Relaxed structures: Ag2HgSnSe4

In Ag2HgSnSe4, a fraction x of the Se atoms was replaced by S. Every composition used one cell of 16 atoms with 8 of these sites, and the atoms and the lattice relaxed.

Ag2HgSnSe4 (Pmn21), relaxed in r2SCAN (VASP):
{"group": "Pmn2_1", "cell": {"a": 8.476, "b": 7.497, "c": 7.102}, "sites": [["Ag", "4b", 0.2455, 0.8246, 0.0032], ["Hg", "2a", 0, 0.6488, 0.525], ["Se", "2a", 0, 0.318, 0.6581], ["Se", "2a", 0, 0.6524, 0.1421], ["Se", "4b", 0.2435, 0.1599, 0.1341], ["Sn", "2a", 0, 0.3328, 0.0193]]}

Ag2HgSnSe4 (Pmn21), relaxed in PBEsol (VASP):
{"group": "Pmn2_1", "cell": {"a": 8.447, "b": 7.384, "c": 7.02}, "sites": [["Ag", "4b", 0.2463, 0.8247, 0.0046], ["Hg", "2a", 0, 0.6501, 0.5239], ["Se", "2a", 0, 0.3147, 0.6526], ["Se", "2a", 0, 0.6602, 0.1406], ["Se", "4b", 0.2452, 0.1582, 0.1368], ["Sn", "2a", 0, 0.3335, 0.0192]]}

Ag4Hg2Sn2Se7S (Pm), relaxed in PBEsol (VASP):
{"group": "Pm", "cell": {"a": 6.975, "b": 8.42, "c": 7.329, "beta": 90.34}, "sites": [["Ag", "2c", 0.4964, 0.2523, 0.825], ["Ag", "2c", 0.989, 0.2333, 0.1847], ["Hg", "1a", 0.4867, 0, 0.3444], ["Hg", "1b", 0.975, 0.5, 0.648], ["S", "1a", 0.8591, 0, 0.348], ["Se", "1a", 0.3487, 0, 0.6791], ["Se", "1b", 0.3603, 0.5, 0.6606], ["Se", "1b", 0.849, 0.5, 0.3081], ["Se", "2c", 0.36, 0.2536, 0.1577], ["Se", "2c", 0.8659, 0.244, 0.8419], ["Sn", "1a", 0.98, 0, 0.6608], ["Sn", "1b", 0.4809, 0.5, 0.3325]]}

Ag4Hg2Sn2Se3S5 (P1), relaxed in PBEsol (VASP):
16
Lattice="8.2099 0.0096 0.0132 0.0084 7.1852 0.003 0.0109 0.0028 6.8216" pbc="T T T"
Sn 8.186 2.41 0.119
Hg 4.095 2.475 0.106
Ag 6.347 6.055 0.153
S 6.221 1.23 0.938
Se 1.997 1.081 0.972
S 0.019 4.669 0.962
Se 4.148 4.942 1.017
Ag 6.161 1.407 3.411
Ag 2.088 1.201 3.594
Hg 8.194 4.658 3.556
Sn 4.074 4.771 3.569
S 4.104 2.468 4.346
S 2.082 5.973 4.311
Se 6.119 6.108 4.377
S 0.018 2.287 4.487
Ag 1.961 5.839 6.765

Ag4Hg2Sn2SeS7 (P1), relaxed in PBEsol (VASP):
16
Lattice="8.1129 -0.0042 0.0039 -0.0037 7.1217 -0.0004 0.0032 -0.0004 6.7399" pbc="T T T"
Ag 2.012 5.736 0.008
Ag 6.106 5.954 0.013
Sn 8.075 2.385 0.123
Hg 4.059 2.512 0.125
S 6.124 1.174 0.914
S 8.065 4.677 0.913
Se 1.988 1.086 0.973
S 4.096 4.873 1.049
Ag 6.078 1.219 3.399
Hg 8.092 4.642 3.478
Sn 4.059 4.76 3.48
Ag 2.067 1.231 3.588
S 4.101 2.478 4.295
S 2.078 5.935 4.282
S 6.021 5.978 4.269
S 8.093 2.29 4.429

Ag2HgSnS4 (Pmn21), relaxed in r2SCAN (VASP):
{"group": "Pmn2_1", "cell": {"a": 8.073, "b": 7.213, "c": 6.796}, "sites": [["Ag", "4b", 0.2461, 0.8316, 0.006], ["Hg", "2a", 0, 0.6476, 0.5193], ["S", "2a", 0, 0.321, 0.6626], ["S", "2a", 0, 0.6472, 0.1386], ["S", "4b", 0.2418, 0.1651, 0.134], ["Sn", "2a", 0, 0.3325, 0.0184]]}

Ag2HgSnS4 (Pmn21), relaxed in PBEsol (VASP):
{"group": "Pmn2_1", "cell": {"a": 8.036, "b": 7.096, "c": 6.717}, "sites": [["Ag", "4b", 0.2472, 0.8295, 0.0068], ["Hg", "2a", 0, 0.6507, 0.5191], ["S", "2a", 0, 0.3185, 0.6568], ["S", "2a", 0, 0.6546, 0.1372], ["S", "4b", 0.2434, 0.1619, 0.1369], ["Sn", "2a", 0, 0.3325, 0.0184]]}
